Relaxed structures: Cs2MnTe2

A uniaxial stress strained Cs2MnTe2 along [010]. Positive strain is tensile. Indices refer to the conventional cell of the ordered crystal (Ibam). The atoms and the rest of the lattice relaxed, so that the only stress is the imposed one.

Cs2MnTe2 (Ibam), spin-polarized, relaxed in r2SCAN (VASP):
{"group": "Ibam", "cell": {"a": 7.997, "b": 15.428, "c": 7.269}, "sites": [["Cs", "8j", 0.1719, 0.1455, 0], ["Mn", "4b", 0, 0.5, 0.25], ["Te", "8j", 0.1811, 0.4006, 0]]}

Cs2MnTe2 (Ibam), spin-polarized, relaxed in PBEsol (GPAW):
{"group": "Ibam", "cell": {"a": 7.809, "b": 15.124, "c": 7.114}, "sites": [["Cs", "8j", 0.1745, 0.1448, 0], ["Mn", "4b", 0, 0.5, 0.25], ["Te", "8j", 0.1809, 0.4004, 0]]}

Cs2MnTe2 (Ibam), -1.5% uniaxial strain along [010], spin-polarized, relaxed in r2SCAN (VASP):
{"group": "Ibam", "cell": {"a": 8.049, "b": 15.196, "c": 7.275}, "sites": [["Cs", "8j", 0.1694, 0.1449, 0], ["Mn", "4b", 0, 0.5, 0.25], ["Te", "8j", 0.1808, 0.3999, 0]]}

Cs2MnTe2 (Ibam), -1.5% uniaxial strain along [010], spin-polarized, relaxed in PBEsol (GPAW):
{"group": "Ibam", "cell": {"a": 7.855, "b": 14.897, "c": 7.122}, "sites": [["Cs", "8j", 0.172, 0.3559, 0.5], ["Mn", "4a", 0, 0, 0.25], ["Te", "8j", 0.1804, 0.1004, 0.5]]}

Cs2MnTe2 (Ibam), -3% uniaxial strain along [010], spin-polarized, relaxed in r2SCAN (VASP):
{"group": "Ibam", "cell": {"a": 8.105, "b": 14.964, "c": 7.278}, "sites": [["Cs", "8j", 0.1665, 0.144, 0], ["Mn", "4b", 0, 0.5, 0.25], ["Te", "8j", 0.1804, 0.3991, 0]]}

Cs2MnTe2 (Ibam), -3% uniaxial strain along [010], spin-polarized, relaxed in PBEsol (GPAW):
{"group": "Ibam", "cell": {"a": 7.908, "b": 14.671, "c": 7.126}, "sites": [["Cs", "8j", 0.1692, 0.3567, 0.5], ["Mn", "4a", 0, 0, 0.25], ["Te", "8j", 0.1799, 0.1012, 0.5]]}

Cs2MnTe2 (Ibam), -4.5% uniaxial strain along [010], spin-polarized, relaxed in r2SCAN (VASP):
{"group": "Ibam", "cell": {"a": 8.171, "b": 14.733, "c": 7.277}, "sites": [["Cs", "8j", 0.163, 0.143, 0], ["Mn", "4b", 0, 0.5, 0.25], ["Te", "8j", 0.1801, 0.3984, 0]]}

Cs2MnTe2 (Ibam), -4.5% uniaxial strain along [010], spin-polarized, relaxed in PBEsol (GPAW):
{"group": "Ibam", "cell": {"a": 7.969, "b": 14.444, "c": 7.126}, "sites": [["Cs", "8j", 0.1658, 0.3578, 0.5], ["Mn", "4a", 0, 0, 0.25], ["Te", "8j", 0.1794, 0.1021, 0.5]]}

Cs2MnTe2 (Ibam), -4.5% uniaxial strain along [010], other dimensions held, spin-polarized, relaxed in r2SCAN (VASP):
{"group": "Ibam", "cell": {"a": 7.997, "b": 14.733, "c": 7.27}, "sites": [["Cs", "8j", 0.1642, 0.1437, 0], ["Mn", "4b", 0, 0.5, 0.25], ["Te", "8j", 0.1814, 0.398, 0]]}

Cs2MnTe2 (Ibam), -4.5% uniaxial strain along [010], other dimensions held, spin-polarized, relaxed in PBEsol (GPAW):
{"group": "Ibam", "cell": {"a": 7.809, "b": 14.444, "c": 7.114}, "sites": [["Cs", "8j", 0.1665, 0.1429, 0], ["Mn", "4b", 0, 0.5, 0.25], ["Te", "8j", 0.1809, 0.3976, 0]]}
